Relaxed structures: MnFeNi2

One point defect at a time was put into MnFeNi2: Mn-on-Fe antisite; H interstitial. The perfect cell has 32 atoms. Its lattice was held, and the atoms relaxed.

MnFeNi2 (P4/mmm), spin-polarized, relaxed in r2SCAN:
{"group": "P4/mmm", "cell": {"a": 3.621, "c": 3.509}, "sites": [["Fe", "1a", 0, 0, 0], ["Mn", "1c", 0.5, 0.5, 0], ["Ni", "2e", 0, 0.5, 0.5]]}

MnFeNi2 (P4/mmm), spin-polarized, relaxed in r2SCAN+rVV10:
{"group": "P4/mmm", "cell": {"a": 3.604, "c": 3.498}, "sites": [["Fe", "1a", 0, 0, 0], ["Mn", "1c", 0.5, 0.5, 0], ["Ni", "2e", 0, 0.5, 0.5]]}

A neutral Mn-on-Fe antisite in MnFeNi2 (P4/mmm), 32-atom cell, spin-polarized, relaxed in r2SCAN:
{"group": "I4/mmm", "cell": {"a": 7.242, "c": 14.034}, "sites": [["Fe", "2b", 0, 0, 0.5], ["Fe", "4c", 0, 0.5, 0], ["Fe", "4d", 0, 0.5, 0.25], ["Fe", "4e", 0, 0, 0.2493], ["Mn", "2a", 0, 0, 0], ["Mn", "8f", 0.25, 0.25, 0.25], ["Mn", "8h", 0.2496, 0.2496, 0], ["Ni", "16n", 0, 0.2492, 0.375], ["Ni", "16n", 0, 0.2525, 0.1266]]}

A neutral Mn-on-Fe antisite in MnFeNi2 (P4/mmm), 32-atom cell, spin-polarized, relaxed in PBEsol:
{"group": "I4/mmm", "cell": {"a": 6.993, "c": 14.154}, "sites": [["Fe", "2b", 0, 0, 0.5], ["Fe", "4c", 0, 0.5, 0], ["Fe", "4d", 0, 0.5, 0.25], ["Fe", "4e", 0, 0, 0.2497], ["Mn", "2a", 0, 0, 0], ["Mn", "8f", 0.25, 0.25, 0.25], ["Mn", "8h", 0.2495, 0.2495, 0], ["Ni", "16n", 0, 0.2497, 0.375], ["Ni", "16n", 0, 0.2513, 0.1257]]}

A neutral Mn-on-Fe antisite in MnFeNi2 (P4/mmm), 32-atom cell, spin-polarized, relaxed in r2SCAN+rVV10:
{"group": "I4/mmm", "cell": {"a": 7.207, "c": 13.992}, "sites": [["Fe", "2b", 0, 0, 0.5], ["Fe", "4c", 0, 0.5, 0], ["Fe", "4d", 0, 0.5, 0.25], ["Fe", "4e", 0, 0, 0.2493], ["Mn", "2a", 0, 0, 0], ["Mn", "8f", 0.25, 0.25, 0.25], ["Mn", "8h", 0.2497, 0.2497, 0], ["Ni", "16n", 0, 0.2492, 0.375], ["Ni", "16n", 0, 0.2524, 0.1265]]}

A neutral H interstitial in MnFeNi2 (P4/mmm), 32-atom cell, spin-polarized, relaxed in r2SCAN:
{"group": "I4mm", "cell": {"a": 7.242, "c": 14.034}, "sites": [["Fe", "2a", 0, 0, 0.0001], ["Fe", "2a", 0, 0, 0.2429], ["Fe", "2a", 0, 0, 0.5071], ["Fe", "2a", 0, 0, 0.7499], ["Fe", "4b", 0, 0.5, 0.2506], ["Fe", "4b", 0, 0.5, 0.4995], ["H", "2a", 0, 0, 0.3748], ["Mn", "8c", 0.2489, 0.2489, 0.0006], ["Mn", "8c", 0.2489, 0.2489, 0.7494], ["Ni", "8d", 0, 0.25, 0.875], ["Ni", "8d", 0, 0.2503, 0.375], ["Ni", "8d", 0, 0.2514, 0.125], ["Ni", "8d", 0, 0.2514, 0.625]]}

A neutral H interstitial in MnFeNi2 (P4/mmm), 32-atom cell, spin-polarized, relaxed in PBEsol:
{"group": "I4/mmm", "cell": {"a": 6.993, "c": 14.154}, "sites": [["Fe", "4e", 0, 0, 0.1251], ["Fe", "4e", 0, 0, 0.371], ["Fe", "8g", 0, 0.5, 0.1252], ["H", "2b", 0, 0, 0.5], ["Mn", "16m", 0.2488, 0.2488, 0.1257], ["Ni", "8i", 0, 0.2495, 0], ["Ni", "8j", 0, 0.2533, 0.5], ["Ni", "16n", 0, 0.2503, 0.2501]]}

A neutral H interstitial in MnFeNi2 (P4/mmm), 32-atom cell, spin-polarized, relaxed in r2SCAN+rVV10:
{"group": "I4mm", "cell": {"a": 7.207, "c": 13.992}, "sites": [["Fe", "2a", 0, 0, 0.0003], ["Fe", "2a", 0, 0, 0.2431], ["Fe", "2a", 0, 0, 0.5069], ["Fe", "2a", 0, 0, 0.7498], ["Fe", "4b", 0, 0.5, 0.2506], ["Fe", "4b", 0, 0.5, 0.4994], ["H", "2a", 0, 0, 0.3749], ["Mn", "8c", 0.2489, 0.2489, 0.0006], ["Mn", "8c", 0.2489, 0.2489, 0.7494], ["Ni", "8d", 0, 0.2497, 0.875], ["Ni", "8d", 0, 0.2505, 0.375], ["Ni", "8d", 0, 0.2514, 0.125], ["Ni", "8d", 0, 0.2514, 0.625]]}
